Relaxed structures: Hf2Sn2S3Se5

One point defect at a time was put into Hf2Sn2S3Se5: Se-on-Sn antisite (next to 6 Se); Hf vacancy (next to 6 Se); Hf interstitial. The perfect cell has 36 atoms. Its lattice was held, and the atoms relaxed.

Hf2Sn2S3Se5 (P3m1), relaxed in r2SCAN+D3(BJ):
{"group": "P3m1", "cell": {"a": 3.736, "c": 24.466}, "sites": [["Hf", "1a", 0, 0, 0.0006], ["Hf", "1a", 0, 0, 0.2462], ["S", "1b", "1/3", "2/3", 0.9439], ["S", "1c", "2/3", "1/3", 0.0574], ["S", "1c", "2/3", "1/3", 0.5622], ["Se", "1b", "1/3", "2/3", 0.1824], ["Se", "1b", "1/3", "2/3", 0.4379], ["Se", "1b", "1/3", "2/3", 0.6866], ["Se", "1c", "2/3", "1/3", 0.3102], ["Se", "1c", "2/3", "1/3", 0.8175], ["Sn", "1a", 0, 0, 0.5031], ["Sn", "1a", 0, 0, 0.752]]}

Hf2Sn2S3Se5 (P3m1), relaxed in rVV10:
{"group": "P3m1", "cell": {"a": 3.8, "c": 24.255}, "sites": [["Hf", "1a", 0, 0, 0.7536], ["Hf", "1a", 0, 0, 0.9995], ["S", "1b", "1/3", "2/3", 0.057], ["S", "1c", "2/3", "1/3", 0.4348], ["S", "1c", "2/3", "1/3", 0.942], ["Se", "1b", "1/3", "2/3", 0.3167], ["Se", "1b", "1/3", "2/3", 0.5636], ["Se", "1b", "1/3", "2/3", 0.8189], ["Se", "1c", "2/3", "1/3", 0.1809], ["Se", "1c", "2/3", "1/3", 0.6881], ["Sn", "1a", 0, 0, 0.2489], ["Sn", "1a", 0, 0, 0.496]]}

A neutral Se-on-Sn antisite (next to 6 Se) in Hf2Sn2S3Se5 (P3m1), 36-atom cell, relaxed in r2SCAN+D3(BJ):
{"group": "P31m", "cell": {"a": 6.471, "c": 24.466}, "sites": [["Hf", "1a", 0, 0, 0.0002], ["Hf", "1a", 0, 0, 0.2464], ["Hf", "2b", "1/3", "2/3", 0.0003], ["Hf", "2b", "1/3", "2/3", 0.2463], ["S", "3c", 0, 0.3331, 0.057], ["S", "3c", 0, 0.3341, 0.5627], ["S", "3c", 0, 0.6664, 0.9435], ["Se", "1a", 0, 0, 0.7517], ["Se", "3c", 0, 0.3278, 0.8169], ["Se", "3c", 0, 0.3334, 0.3104], ["Se", "3c", 0, 0.6667, 0.1825], ["Se", "3c", 0, 0.6672, 0.4384], ["Se", "3c", 0, 0.6728, 0.6867], ["Sn", "1a", 0, 0, 0.5038], ["Sn", "2b", "1/3", "2/3", 0.5035], ["Sn", "2b", "1/3", "2/3", 0.7518]]}

A neutral Se-on-Sn antisite (next to 6 Se) in Hf2Sn2S3Se5 (P3m1), 36-atom cell, relaxed in rVV10:
{"group": "P31m", "cell": {"a": 6.583, "c": 24.255}, "sites": [["Hf", "1a", 0, 0, 0.0001], ["Hf", "1a", 0, 0, 0.2465], ["Hf", "2b", "1/3", "2/3", 0.0002], ["Hf", "2b", "1/3", "2/3", 0.2464], ["S", "3c", 0, 0.3331, 0.0577], ["S", "3c", 0, 0.3348, 0.5659], ["S", "3c", 0, 0.6664, 0.9427], ["Se", "1a", 0, 0, 0.7506], ["Se", "3c", 0, 0.3275, 0.8185], ["Se", "3c", 0, 0.3334, 0.3119], ["Se", "3c", 0, 0.6667, 0.1812], ["Se", "3c", 0, 0.6677, 0.4369], ["Se", "3c", 0, 0.6733, 0.6832], ["Sn", "1a", 0, 0, 0.5051], ["Sn", "2b", "1/3", "2/3", 0.5044], ["Sn", "2b", "1/3", "2/3", 0.7509]]}

A neutral Hf vacancy (next to 6 Se) in Hf2Sn2S3Se5 (P3m1), 36-atom cell, spin-polarized, relaxed in r2SCAN+D3(BJ):
{"group": "P31m", "cell": {"a": 6.471, "c": 24.466}, "sites": [["Hf", "1a", 0, 0, 0.0057], ["Hf", "2b", "1/3", "2/3", 0.0053], ["Hf", "2b", "1/3", "2/3", 0.2486], ["S", "3c", 0, 0.3325, 0.5559], ["S", "3c", 0, 0.3339, 0.0623], ["S", "3c", 0, 0.6671, 0.9486], ["Se", "3c", 0, 0.3215, 0.3083], ["Se", "3c", 0, 0.3333, 0.8171], ["Se", "3c", 0, 0.6652, 0.4312], ["Se", "3c", 0, 0.6666, 0.686], ["Se", "3c", 0, 0.6796, 0.1892], ["Sn", "1a", 0, 0, 0.4963], ["Sn", "1a", 0, 0, 0.7515], ["Sn", "2b", "1/3", "2/3", 0.4968], ["Sn", "2b", "1/3", "2/3", 0.7515]]}

A neutral Hf interstitial in Hf2Sn2S3Se5 (P3m1), 36-atom cell, relaxed in r2SCAN+D3(BJ):
{"group": "P31m", "cell": {"a": 6.471, "c": 24.466}, "sites": [["Hf", "1a", 0, 0, 0.0016], ["Hf", "1a", 0, 0, 0.2376], ["Hf", "1a", 0, 0, 0.4813], ["Hf", "2b", "1/3", "2/3", 0.0016], ["Hf", "2b", "1/3", "2/3", 0.2379], ["S", "3c", 0, 0.3214, 0.5457], ["S", "3c", 0, 0.3332, 0.0578], ["S", "3c", 0, 0.6665, 0.945], ["Se", "3c", 0, 0.3305, 0.8281], ["Se", "3c", 0, 0.3327, 0.3013], ["Se", "3c", 0, 0.6539, 0.6951], ["Se", "3c", 0, 0.6662, 0.1742], ["Se", "3c", 0, 0.6724, 0.42], ["Sn", "1a", 0, 0, 0.6179], ["Sn", "1a", 0, 0, 0.7628], ["Sn", "2b", "1/3", "2/3", 0.4845], ["Sn", "2b", "1/3", "2/3", 0.7645]]}

A neutral Hf interstitial in Hf2Sn2S3Se5 (P3m1), 36-atom cell, relaxed in rVV10:
{"group": "P31m", "cell": {"a": 6.583, "c": 24.255}, "sites": [["Hf", "1a", 0, 0, 0.0021], ["Hf", "1a", 0, 0, 0.2369], ["Hf", "1a", 0, 0, 0.4819], ["Hf", "2b", "1/3", "2/3", 0.0021], ["Hf", "2b", "1/3", "2/3", 0.2372], ["S", "3c", 0, 0.3211, 0.5462], ["S", "3c", 0, 0.3331, 0.0587], ["S", "3c", 0, 0.6664, 0.9448], ["Se", "3c", 0, 0.3304, 0.8317], ["Se", "3c", 0, 0.3328, 0.3019], ["Se", "3c", 0, 0.6454, 0.6931], ["Se", "3c", 0, 0.6662, 0.1723], ["Se", "3c", 0, 0.6775, 0.417], ["Sn", "1a", 0, 0, 0.6205], ["Sn", "1a", 0, 0, 0.7644], ["Sn", "2b", "1/3", "2/3", 0.4829], ["Sn", "2b", "1/3", "2/3", 0.7661]]}
